Crystal record: LaCmBr6 (P-6)

This crystal was modelled from CmCl3 (P63/m) by replacing 50% of the Cm by La in an ordered pattern, then replacing Cl by Br.

Method
PBEsol: plane-wave DFT (VASP), gave the structure
HSE06: hybrid DFT (VASP), at the PBEsol geometry

Computing times, on virtual CPUs of a shared AMD EPYC server
Method | k-points | One run
PBEsol (VASP) | 4×4×6 | 3 min on 6 CPUs
r2SCAN (VASP) | 4×4×6 | 26 min on 2 CPUs
MVS (VASP) | 4×4×6 | 22 min on 2 CPUs
PBE0-1/3 (VASP) | 2×2×3 | 4.7 min on 8 CPUs
HSE06 (VASP) | 2×2×3 | 4.5 min on 8 CPUs
HSE06+BSE (VASP) | 4×4×5 | 30 min on 16 CPUs
One run is the wall time to compute the 8-atom cell from scratch, at fixed geometry with those k-points, plus any analysis of its bands, orbitals and charges, which differs between methods. The time of a method with +BSE in its name includes its semilocal bands and screening, but not the run whose gap it borrows.

The formation energy's elemental references include the Br2 molecule and fcc Cm. Spin-orbit coupling is left out of the properties listed below, though it is strong in a 5f shell. Spin-orbit coupling splits 5f bands by about 1 eV, so the gaps, masses and densities of states of a method without it are rough. PBEsol: Without a Hubbard U, the 5f levels lie too near the Fermi level, and PBEsol's volumes for magnetic 5f compounds are typically 4 to 5% below the measured ones. HSE06: A partly filled 5f shell can settle in one of several states, which need not be the lowest, nor the same in every cell. The spins were started parallel, and another order may lie lower.

Structure
The crystal is hexagonal (P-6). Its primitive cell in POSCAR format:
LaCmBr6
1.0
7.8944 0 0
-3.9472 6.8368 0
0 0 4.3405
Br La Cm
6 1 1
Direct
0.3916 0.0911 0.25
0.6184 0.918 0.75
0.2997 0.3816 0.75
0.6995 0.6084 0.25
0.9089 0.3005 0.25
0.082 0.7003 0.75
0.3333 0.6667 0.25
0.6667 0.3333 0.75

Properties
Property | PBEsol | HSE06
Band gap (eV) | 2.29 | 4.41
Formation energy (eV/atom) | −2.076 | n/a
Spin moment per atom (μB) | 0.88 | 0.88
Volume per atom (Å³) | 29.28 | n/a

In PBEsol the valence edge is mainly Br p and Cm f; the conduction edge is mainly Cm f. PBE0-1/3 typically makes a semiconductor's gap 1.1 eV too wide. The hybrid PBE0-1/3 in the program VASP disagrees on the band gap, giving 5.71 eV.